Trigonal K4NiP2 from first principles

This crystal was built from K4PtP2 (R-3m) by replacing Pt by Ni.

How was it computed?
We optimised the atoms and lattice with plane-wave r2SCAN in VASP, keeping the symmetry. We then ran the hybrid HSE06 (VASP) on the result. For comparison we relaxed it with PBEsol (VASP).

Computing times, on virtual CPUs of a shared AMD EPYC server
Method | k-points | One run
r2SCAN (VASP) | 8×8×8 | not given
r2SCAN (GPAW) | 8×8×8 | 53 min on 8 CPUs
PBEsol (VASP) | 8×8×8 | not given
HSE06 (VASP) | 5×5×5 | not given
One run is the wall time to compute the 7-atom cell from scratch, at fixed geometry with those k-points, plus any analysis of its bands, orbitals and charges, which differs between methods.

The formation energy's elemental references include orthorhombic P. Bulk K4NiP2 was computed with parallel spins. At its relaxed geometry under PBEsol, one antiparallel start ends about 40 meV per magnetic atom lower, so the moment, gap and stability given are not the ground state's.

Where are the atoms?
The crystal is trigonal (R-3m). Its primitive cell in extended XYZ format, in Å:
7
Lattice="2.7722 4.8017 0 -2.7722 4.8017 0 0 -3.2011 8.6407" pbc="T T T"
P 0 0 2.115
P 0 6.402 6.526
K 0 0 5.438
K 0 6.402 3.203
K 0 3.201 1.055
K 0 3.201 7.585
Ni 0 0 0

What is known of its stability?
At 0 K, the machine-learned potential PET-OMat-S finds no imaginary vibration in a supercell of 28 atoms.

What does the calculation predict?
Band gap (eV): r2SCAN gives 0.72, HSE06 gives 1.63, PBEsol gives 0.18
Formation energy (eV/atom): r2SCAN gives −0.400, PBEsol gives −0.230
Spin moment per atom (μB): r2SCAN gives 0.29, HSE06 gives 0.29, PBEsol gives 0.28
Volume per atom (Å³): r2SCAN gives 32.86, PBEsol gives 31.97
Harmonic-mean electron mass (m_e): r2SCAN gives 1.268

In r2SCAN the valence edge is mainly P p and Ni d; the conduction edge is mainly Ni d. PBEsol+DMFT in the program w2dynamics has no result, as its Monte Carlo chains stayed in different states.